Relaxed structures: SiC

The amount of P in SiC was varied, by putting it in place of one C atom (site 2 of 4) in cells of 64 and 16 atoms. In each cell the atoms and the lattice relaxed.

P substituting for C (site 2 of 4) in SiC (P63mc), 3.12% P, spin-polarized, relaxed in r2SCAN (our DFT code):
{"group": "P3m1", "cell": {"a": 6.194, "c": 20.274}, "sites": [["C", "1a", 0, 0, 0.4702], ["C", "1a", 0, 0, 0.8435], ["C", "1b", "1/3", "2/3", 0.3456], ["C", "1b", "1/3", "2/3", 0.7187], ["C", "1b", "1/3", "2/3", 0.9657], ["C", "1c", "2/3", "1/3", 0.0932], ["C", "1c", "2/3", "1/3", 0.5948], ["C", "3d", 0.0007, 0.5003, 0.4711], ["C", "3d", 0.0035, 0.5018, 0.2183], ["C", "3d", 0.1665, 0.333, 0.5948], ["C", "3d", 0.1693, 0.3385, 0.0905], ["C", "3d", 0.3333, 0.1666, 0.7187], ["C", "3d", 0.3341, 0.167, 0.9675], ["C", "3d", 0.3369, 0.1684, 0.3474], ["C", "3d", 0.5002, 0.0003, 0.843], ["P", "1a", 0, 0, 0.2177], ["Si", "1a", 0, 0, 0.1108], ["Si", "1a", 0, 0, 0.3769], ["Si", "1a", 0, 0, 0.7497], ["Si", "1b", "1/3", "2/3", 0.2511], ["Si", "1b", "1/3", "2/3", 0.6254], ["Si", "1b", "1/3", "2/3", 0.873], ["Si", "1c", "2/3", "1/3", 0.5019], ["Si", "1c", "2/3", "1/3", 0.9988], ["Si", "3d", 0.0004, 0.5002, 0.1237], ["Si", "3d", 0.0013, 0.5007, 0.3787], ["Si", "3d", 0.1665, 0.3331, 0.502], ["Si", "3d", 0.168, 0.336, 0.9969], ["Si", "3d", 0.3331, 0.1665, 0.6256], ["Si", "3d", 0.3339, 0.1669, 0.8739], ["Si", "3d", 0.3728, 0.1864, 0.2553], ["Si", "3d", 0.5002, 0.0003, 0.7496]]}

P substituting for C (site 2 of 4) in SiC (P63mc), 3.12% P, spin-polarized, relaxed in PBEsol (our DFT code):
{"group": "P3m1", "cell": {"a": 6.194, "c": 20.267}, "sites": [["C", "1a", 0, 0, 0.4702], ["C", "1a", 0, 0, 0.8436], ["C", "1b", "1/3", "2/3", 0.3456], ["C", "1b", "1/3", "2/3", 0.7187], ["C", "1b", "1/3", "2/3", 0.9656], ["C", "1c", "2/3", "1/3", 0.0933], ["C", "1c", "2/3", "1/3", 0.5949], ["C", "3d", 0.0007, 0.5003, 0.4712], ["C", "3d", 0.0031, 0.5016, 0.2184], ["C", "3d", 0.1665, 0.333, 0.5949], ["C", "3d", 0.1697, 0.3394, 0.0905], ["C", "3d", 0.3332, 0.1666, 0.7188], ["C", "3d", 0.3341, 0.1671, 0.9676], ["C", "3d", 0.3368, 0.1684, 0.3474], ["C", "3d", 0.5002, 0.0004, 0.8431], ["P", "1a", 0, 0, 0.2169], ["Si", "1a", 0, 0, 0.1097], ["Si", "1a", 0, 0, 0.3769], ["Si", "1a", 0, 0, 0.7498], ["Si", "1b", "1/3", "2/3", 0.2513], ["Si", "1b", "1/3", "2/3", 0.6254], ["Si", "1b", "1/3", "2/3", 0.8728], ["Si", "1c", "2/3", "1/3", 0.5019], ["Si", "1c", "2/3", "1/3", 0.9989], ["Si", "3d", 0.0003, 0.5002, 0.1238], ["Si", "3d", 0.0015, 0.5007, 0.3788], ["Si", "3d", 0.1665, 0.333, 0.502], ["Si", "3d", 0.1681, 0.3362, 0.9968], ["Si", "3d", 0.3331, 0.1665, 0.6256], ["Si", "3d", 0.3339, 0.167, 0.8739], ["Si", "3d", 0.3713, 0.1856, 0.2554], ["Si", "3d", 0.5002, 0.0004, 0.7496]]}

P substituting for C (site 2 of 4) in SiC (P63mc), 12.5% P, spin-polarized, relaxed in r2SCAN (our DFT code):
16
Lattice="3.1168 0 0 -1.5584 2.6992 0 0 0 21.0463" pbc="T T T"
C 0 0 1.629
Si 1.558 0.9 2.2
P 1.558 0.9 4.501
Si 0 1.799 5.716
C 0 1.799 7.598
Si 1.558 0.9 8.222
C 1.558 0.9 10.102
Si 0 0 10.726
C 0 0 12.61
Si 0 1.799 13.23
C 0 1.799 15.118
Si 1.558 0.9 15.742
C 1.558 0.9 17.639
Si 0 1.799 18.254
C 0 1.799 20.15
Si 0 0 20.759

P substituting for C (site 2 of 4) in SiC (P63mc), 12.5% P, spin-polarized, relaxed in PBEsol (our DFT code):
16
Lattice="3.1141 0 0 -1.5571 2.6969 0 0 0 21.0514" pbc="T T T"
C 0 0 1.627
Si 1.557 0.899 2.192
P 1.557 0.899 4.497
Si 0 1.798 5.725
C 0 1.798 7.604
Si 1.557 0.899 8.228
C 1.557 0.899 10.107
Si 0 0 10.731
C 0 0 12.615
Si 0 1.798 13.234
C 0 1.798 15.123
Si 1.557 0.899 15.746
C 1.557 0.899 17.643
Si 0 1.798 18.256
C 0 1.798 20.154
Si 0 0 20.76

P substituting for C (site 2 of 4) in SiC (P63mc), 12.5% P, spin-polarized, relaxed in PBE+D3(BJ) (Quantum ESPRESSO):
16
Lattice="3.1072 0 0 -1.5536 2.6909 0 0 0 21.0001" pbc="T T T"
C 0 0 1.628
Si 1.554 0.897 2.195
P 1.554 0.897 4.482
Si 0 1.794 5.707
C 0 1.794 7.581
Si 1.554 0.897 8.203
C 1.554 0.897 10.079
Si 0 0 10.702
C 0 0 12.583
Si 0 1.794 13.201
C 0 1.794 15.086
Si 1.554 0.897 15.708
C 1.554 0.897 17.602
Si 0 1.794 18.215
C 0 1.794 20.108
Si 0 0 20.714
